Hexagonal MnRu3B2C2 from first principles

This crystal was derived from MnRh3B2C2 (P-6m2; itself made from RhB by substitution) by replacing Rh by Ru.

LDA: plane-wave DFT (VASP), gave the structure
SevenNet-l3i5: machine-learned potential, relaxed for itself
PBE: plane-wave DFT (GPAW), at the LDA geometry

Computing times, on virtual CPUs of a shared server
Method | k-points | One run
LDA (VASP) | 13×13×4 | not given
PBE (GPAW) | 13×13×4 | 3.4 min on 4 CPUs
SevenNet-l3i5 | n/a | under 1 s on 1 CPU
One run is the wall time to compute the 8-atom cell from scratch, at fixed geometry with those k-points, plus any analysis of its bands, orbitals and charges, which differs between methods.

The density of states is a broadened average over interpolated bands, and can be 20% or more from the value at the Fermi level itself. The formation energy's elemental references include diamond-cubic C and antiferromagnetic fcc Mn. Bulk MnRu3B2C2 was computed with parallel spins. At its relaxed geometry under LDA, one antiparallel start ends within 15 meV per magnetic atom, so the true order is left open.

The crystal is hexagonal (P-6m2). Its primitive cell in POSCAR format:
MnRu3B2C2
1.0
0 1.5984 -2.7684
0 1.5984 2.7684
8.3365 0 0
B C Mn Ru
2 2 1 3
Direct
0 0 0.6183
0 0 0.3817
0 0 0.9014
0 0 0.0986
0.6667 0.3333 0
0.3333 0.6667 0.77
0.6667 0.3333 0.5
0.3333 0.6667 0.23

At 0 K, SevenNet-l3i5 finds it unstable, with imaginary vibration at the zone centre (down to 238i cm⁻¹). In LDA it is unstable against its elements.

Property | LDA | SevenNet-l3i5 | PBE
Formation energy (eV/atom) | 0.182 | 0.106 | n/a
Spin moment per atom (μB) | 0.02 | n/a | 0.19
Volume per atom (Å³) | 9.22 | 10.00 | n/a
Bulk modulus (GPa) | n/a | 264 | n/a
Density of states at E_F (states/eV per atom) | 0.85 | n/a | 0.72

It has no band gap in LDA, and the states at the Fermi level are mainly Ru d and Mn d. In Quantum ESPRESSO, LDA converged to another spin state. With 17×17×6 k-points in place of 13×13×4, LDA gives a spin moment per atom of 0.08 μB.